Relaxed structures: Sc4FeGa3

Films of Sc4FeGa3 with (110) faces were cut to different thicknesses. Each has the bulk's composition, and bare surfaces. Indices refer to the conventional cell of the ordered crystal (P4/mmm). The in-plane lattice was held at the bulk's, and all atoms relaxed.

The (110) surface of Sc4FeGa3 (P4/mmm), 4.5 Å film, relaxed in r2SCAN:
16
Lattice="13.5264 0 0 0 4.573 0 0 0 15.2643" pbc="T T F"
Sc 5.212 2.286 6.254
Sc 8.314 2.286 6.254
Ga 6.763 0 6.418
Sc 1.651 2.286 6.372
Sc 11.875 2.286 6.372
Ga 3.556 0 6.684
Ga 9.97 0 6.684
Fe 0 0 7.355
Fe 0 2.286 7.909
Ga 3.556 2.286 8.58
Ga 9.97 2.286 8.58
Ga 6.763 2.286 8.847
Sc 1.651 0 8.892
Sc 11.875 0 8.892
Sc 5.212 0 9.01
Sc 8.314 0 9.01

The (110) surface of Sc4FeGa3 (P4/mmm), 4.5 Å film, relaxed in PBEsol:
16
Lattice="13.4411 0 0 0 4.5229 0 0 0 15.2643" pbc="T T F"
Sc 5.158 2.261 6.216
Sc 8.283 2.261 6.216
Sc 1.646 2.261 6.391
Sc 11.795 2.261 6.391
Ga 6.721 0 6.551
Ga 3.54 0 6.711
Ga 9.901 0 6.711
Fe 0 0 7.332
Fe 0 2.261 7.932
Ga 3.54 2.261 8.554
Ga 9.901 2.261 8.554
Ga 6.721 2.261 8.713
Sc 1.646 0 8.874
Sc 11.795 0 8.874
Sc 5.158 0 9.049
Sc 8.283 0 9.049

The (110) surface of Sc4FeGa3 (P4/mmm), 6.8 Å film, spin-polarized, relaxed in r2SCAN:
24
Lattice="13.5264 0 0 0 4.573 0 0 0 17.5285" pbc="T T F"
Ga 6.763 0 6.317
Ga 3.374 0 6.364
Ga 10.152 0 6.364
Sc 1.651 2.286 6.423
Sc 5.072 2.286 6.366
Sc 8.455 2.286 6.366
Sc 11.876 2.286 6.423
Fe 0 0 6.858
Sc 1.7 0 8.764
Sc 5.07 0 8.764
Sc 8.456 0 8.764
Sc 11.827 0 8.764
Fe 0 2.286 8.764
Ga 3.345 2.286 8.764
Ga 6.763 2.286 8.764
Ga 10.181 2.286 8.764
Fe 0 0 10.671
Sc 1.651 2.286 11.105
Sc 11.876 2.286 11.105
Ga 3.374 0 11.165
Ga 6.763 0 11.212
Ga 10.152 0 11.165
Sc 5.072 2.286 11.162
Sc 8.455 2.286 11.162

The (110) surface of Sc4FeGa3 (P4/mmm), 6.8 Å film, spin-polarized, relaxed in PBEsol:
24
Lattice="13.4411 0 0 0 4.5229 0 0 0 17.5285" pbc="T T F"
Ga 3.186 0 6.432
Ga 10.255 0 6.432
Sc 1.486 2.261 6.434
Sc 11.955 2.261 6.434
Ga 6.721 0 6.509
Sc 4.948 2.261 6.489
Sc 8.493 2.261 6.489
Fe 0 0 6.7
Sc 1.447 0 8.764
Sc 4.891 0 8.764
Sc 8.55 0 8.764
Sc 11.994 0 8.764
Fe 0 2.261 8.764
Ga 3.113 2.261 8.764
Ga 6.721 2.261 8.764
Ga 10.328 2.261 8.764
Fe 0 0 10.828
Ga 6.721 0 11.02
Sc 4.948 2.261 11.04
Sc 8.493 2.261 11.04
Ga 3.186 0 11.097
Ga 10.255 0 11.097
Sc 1.486 2.261 11.094
Sc 11.955 2.261 11.094

The (110) surface of Sc4FeGa3 (P4/mmm), 9.1 Å film, spin-polarized, relaxed in r2SCAN:
32
Lattice="13.5264 0 0 0 4.573 0 0 0 19.7928" pbc="T T F"
Ga 6.763 0 6.331
Sc 1.662 2.286 6.341
Sc 5.092 2.286 6.307
Sc 8.434 2.286 6.307
Sc 11.864 2.286 6.341
Ga 3.369 0 6.444
Ga 10.157 0 6.444
Fe 0 0 6.688
Fe 0 2.286 8.474
Ga 3.286 2.286 8.647
Ga 10.24 2.286 8.647
Ga 6.763 2.286 8.662
Sc 1.568 0 8.805
Sc 5.033 0 8.796
Sc 8.494 0 8.796
Sc 11.958 0 8.805
Sc 1.568 2.286 10.988
Sc 5.033 2.286 10.997
Sc 8.494 2.286 10.997
Sc 11.958 2.286 10.988
Ga 3.286 0 11.146
Ga 6.763 0 11.131
Ga 10.24 0 11.146
Fe 0 0 11.319
Fe 0 2.286 13.105
Ga 3.369 2.286 13.349
Ga 10.157 2.286 13.349
Sc 1.662 0 13.452
Sc 5.092 0 13.486
Sc 8.434 0 13.486
Sc 11.864 0 13.452
Ga 6.763 2.286 13.461

The (110) surface of Sc4FeGa3 (P4/mmm), 9.1 Å film, spin-polarized, relaxed in PBEsol:
32
Lattice="13.4411 0 0 0 4.5229 0 0 0 19.7928" pbc="T T F"
Sc 1.496 2.261 6.448
Sc 4.997 2.261 6.378
Sc 8.444 2.261 6.378
Sc 11.945 2.261 6.448
Ga 3.239 0 6.511
Ga 6.721 0 6.503
Ga 10.202 0 6.511
Fe 0 0 6.782
Fe 0 2.261 8.674
Ga 3.181 2.261 8.685
Ga 6.721 2.261 8.676
Ga 10.26 2.261 8.685
Sc 1.464 0 8.787
Sc 4.945 0 8.836
Sc 8.496 0 8.836
Sc 11.977 0 8.787
Sc 1.464 2.261 11.006
Sc 4.945 2.261 10.956
Sc 8.496 2.261 10.956
Sc 11.977 2.261 11.006
Fe 0 0 11.118
Ga 3.181 0 11.108
Ga 6.721 0 11.117
Ga 10.26 0 11.108
Fe 0 2.261 13.01
Sc 1.496 0 13.345
Sc 11.945 0 13.345
Ga 3.239 2.261 13.282
Ga 6.721 2.261 13.29
Ga 10.202 2.261 13.282
Sc 4.997 0 13.414
Sc 8.444 0 13.414

The (110) surface of Sc4FeGa3 (P4/mmm), 11.3 Å film, relaxed in r2SCAN:
40
Lattice="13.5264 0 0 0 4.573 0 0 0 22.0571" pbc="T T F"
Ga 3.198 0 6.416
Ga 10.329 0 6.416
Sc 1.508 2.286 6.431
Sc 4.998 2.286 6.374
Sc 8.529 2.286 6.374
Sc 12.018 2.286 6.431
Ga 6.763 0 6.484
Fe 0 0 6.697
Sc 1.452 0 8.741
Sc 12.074 0 8.741
Fe 0 2.286 8.726
Ga 3.173 2.286 8.72
Ga 6.763 2.286 8.704
Ga 10.354 2.286 8.72
Sc 4.949 0 8.778
Sc 8.578 0 8.778
Fe 0 0 11.029
Ga 3.167 0 11.029
Ga 6.763 0 11.029
Ga 10.359 0 11.029
Sc 1.464 2.286 11.029
Sc 4.972 2.286 11.029
Sc 8.555 2.286 11.029
Sc 12.063 2.286 11.029
Sc 1.452 0 13.316
Sc 4.949 0 13.279
Sc 8.578 0 13.279
Sc 12.074 0 13.316
Fe 0 2.286 13.331
Ga 3.173 2.286 13.337
Ga 10.354 2.286 13.337
Ga 6.763 2.286 13.353
Fe 0 0 15.36
Ga 3.198 0 15.641
Ga 6.763 0 15.573
Ga 10.329 0 15.641
Sc 1.508 2.286 15.626
Sc 12.018 2.286 15.626
Sc 4.998 2.286 15.683
Sc 8.529 2.286 15.683

The (110) surface of Sc4FeGa3 (P4/mmm), 11.3 Å film, relaxed in PBEsol:
40
Lattice="13.4411 0 0 0 4.5229 0 0 0 22.0571" pbc="T T F"
Sc 4.966 2.261 6.439
Sc 8.475 2.261 6.439
Ga 3.187 0 6.489
Ga 6.721 0 6.53
Ga 10.254 0 6.489
Sc 1.467 2.261 6.466
Sc 11.974 2.261 6.466
Fe 0 0 6.742
Fe 0 2.261 8.745
Ga 3.146 2.261 8.735
Ga 6.721 2.261 8.735
Ga 10.295 2.261 8.735
Sc 1.435 0 8.766
Sc 4.918 0 8.805
Sc 8.523 0 8.805
Sc 12.007 0 8.766
Fe 0 0 11.029
Ga 3.15 0 11.029
Ga 6.721 0 11.029
Ga 10.291 0 11.029
Sc 1.446 2.261 11.029
Sc 4.935 2.261 11.029
Sc 8.506 2.261 11.029
Sc 11.995 2.261 11.029
Sc 1.435 0 13.291
Sc 4.918 0 13.253
Sc 8.523 0 13.253
Sc 12.007 0 13.291
Fe 0 2.261 13.312
Ga 3.146 2.261 13.322
Ga 6.721 2.261 13.323
Ga 10.295 2.261 13.322
Fe 0 0 15.315
Ga 6.721 0 15.527
Ga 3.187 0 15.568
Ga 10.254 0 15.568
Sc 1.467 2.261 15.591
Sc 4.966 2.261 15.618
Sc 8.475 2.261 15.618
Sc 11.974 2.261 15.591
